Trigonal RbCoBiCl6 from first principles

The starting structure is a calculated one from the Alexandria database (agm005090248).

Structure relaxed by HSE06 in our DFT code. Relaxed separately: r2SCAN (our DFT code) and the machine-learned potential SevenNet-0.

Computing times, on virtual CPUs of a shared AMD EPYC server
Method | k-points | One run
HSE06 (our DFT code) | 5×5×4 | 72 s on 6 CPUs
r2SCAN (our DFT code) | 5×5×4 | 60 s on 2 CPUs
r2SCAN+rVV10 (our DFT code) | 5×5×4 | 39 s on 2 CPUs
HISS (our DFT code) | 3×3×2 | 65 s on 2 CPUs
SevenNet-0 | n/a | under 1 s on 1 CPU
One run is the wall time to compute the 9-atom cell from scratch, at fixed geometry with those k-points, plus any analysis of its bands, orbitals and charges, which differs between methods. Semilocal runs correct the energies, forces and stresses of HISS (our DFT code) for a coarse k-mesh, and a single run's time leaves them out.

Spin-orbit coupling is left out of the properties listed below, though the crystal holds Bi. Bulk RbCoBiCl6 was computed with parallel spins. At its relaxed geometry under PBEsol, the lower of two antiparallel starts ends within 15 meV per magnetic atom, so the true order is left open.

Property | HSE06 | r2SCAN | SevenNet-0
Band gap (eV) | 4.08 | 1.65 | n/a
Formation energy (eV/atom) | −1.387 | −1.373 | −1.171
Spin moment per atom (μB) | 0.33 | 0.33 | n/a
Volume per atom (Å³) | 32.45 | 31.82 | 32.06
Bulk modulus (GPa) | n/a | n/a | 19
Highest TO phonon at Γ (cm⁻¹) | n/a | n/a | 243

Local-orbital LDA in the program SIESTA disagrees on the band gap, giving 0.04 eV. PBEsol in our DFT code disagrees on the band gap, giving 0.04 eV. PBEsol+DMFT in the program w2dynamics has no result, as its self-consistent loop didn't settle.

At 0 K, PBEsol in our DFT code finds it unstable, with imaginary vibration at the zone centre (down to 194i cm⁻¹).

The crystal is trigonal (P312). Its primitive cell in POSCAR format:
RbCoBiCl6
1.0
6.7922 0 0
-3.3961 5.8822 0
0 0 7.3108
Cl Co Rb Bi
6 1 1 1
Direct
0.381 0.0271 0.3025
0.9729 0.3539 0.3025
0.6461 0.619 0.3025
0.9729 0.619 0.6975
0.6461 0.0271 0.6975
0.381 0.3539 0.6975
0.6667 0.3333 0.5
0 0 0
0.3333 0.6667 0.5